Relaxed structures: ScAgSe2

In ScAgSe2, every Se atom was replaced by S or Te. Each began in the structure of ScAgSe2, and the atoms and the lattice relaxed within its symmetry.

ScAgSe2 (P-3m1), relaxed in BEEF-vdW (VASP):
{"group": "P-3m1", "cell": {"a": 3.941, "c": 6.748}, "sites": [["Ag", "1a", 0, 0, 0], ["Sc", "1b", 0, 0, 0.5], ["Se", "2d", "1/3", "2/3", 0.2721]]}

ScAgS2 (P-3m1), unstable to distortion according to a learned potential, relaxed in PBEsol (VASP):
{"group": "P-3m1", "cell": {"a": 3.673, "c": 6.282}, "sites": [["Ag", "1a", 0, 0, 0], ["S", "2d", "1/3", "2/3", 0.2677], ["Sc", "1b", 0, 0, 0.5]]}

ScAgS2 (P-3m1), unstable to distortion according to a learned potential, relaxed in BEEF-vdW (VASP):
{"group": "P-3m1", "cell": {"a": 3.749, "c": 6.551}, "sites": [["Ag", "1a", 0, 0, 0], ["S", "2d", "1/3", "2/3", 0.2786], ["Sc", "1b", 0, 0, 0.5]]}

ScAgS2 (P-3m1), unstable to distortion according to a learned potential, relaxed in LDA (GPAW):
{"group": "P-3m1", "cell": {"a": 3.635, "c": 6.188}, "sites": [["Ag", "1a", 0, 0, 0], ["S", "2d", "1/3", "2/3", 0.2661], ["Sc", "1b", 0, 0, 0.5]]}

ScAgTe2 (P-3m1), relaxed in BEEF-vdW (VASP):
{"group": "P-3m1", "cell": {"a": 4.256, "c": 6.999}, "sites": [["Ag", "1a", 0, 0, 0], ["Sc", "1b", 0, 0, 0.5], ["Te", "2d", "1/3", "2/3", 0.2611]]}

ScAgS2 (P-3m1), held on the lattice of ScAgSe2, relaxed in r2SCAN (VASP):
{"group": "P-3m1", "cell": {"a": 3.899, "c": 6.625}, "sites": [["Ag", "1a", 0, 0, 0], ["S", "2d", "1/3", "2/3", 0.2825], ["Sc", "1b", 0, 0, 0.5]]}

ScAgS2 (P-3m1), held on the lattice of ScAgSe2, relaxed in PBEsol (VASP):
{"group": "P-3m1", "cell": {"a": 3.856, "c": 6.463}, "sites": [["Ag", "1a", 0, 0, 0], ["S", "2d", "1/3", "2/3", 0.2764], ["Sc", "1b", 0, 0, 0.5]]}

ScAgS2 (P-3m1), held on the lattice of ScAgSe2, relaxed in BEEF-vdW (VASP):
{"group": "P-3m1", "cell": {"a": 3.942, "c": 6.748}, "sites": [["Ag", "1a", 0, 0, 0], ["S", "2d", "1/3", "2/3", 0.2889], ["Sc", "1b", 0, 0, 0.5]]}

ScAgS2 (P-3m1), held on the lattice of ScAgSe2, relaxed in LDA (GPAW):
{"group": "P-3m1", "cell": {"a": 3.816, "c": 6.361}, "sites": [["Ag", "1a", 0, 0, 0], ["S", "2d", "1/3", "2/3", 0.2738], ["Sc", "1b", 0, 0, 0.5]]}
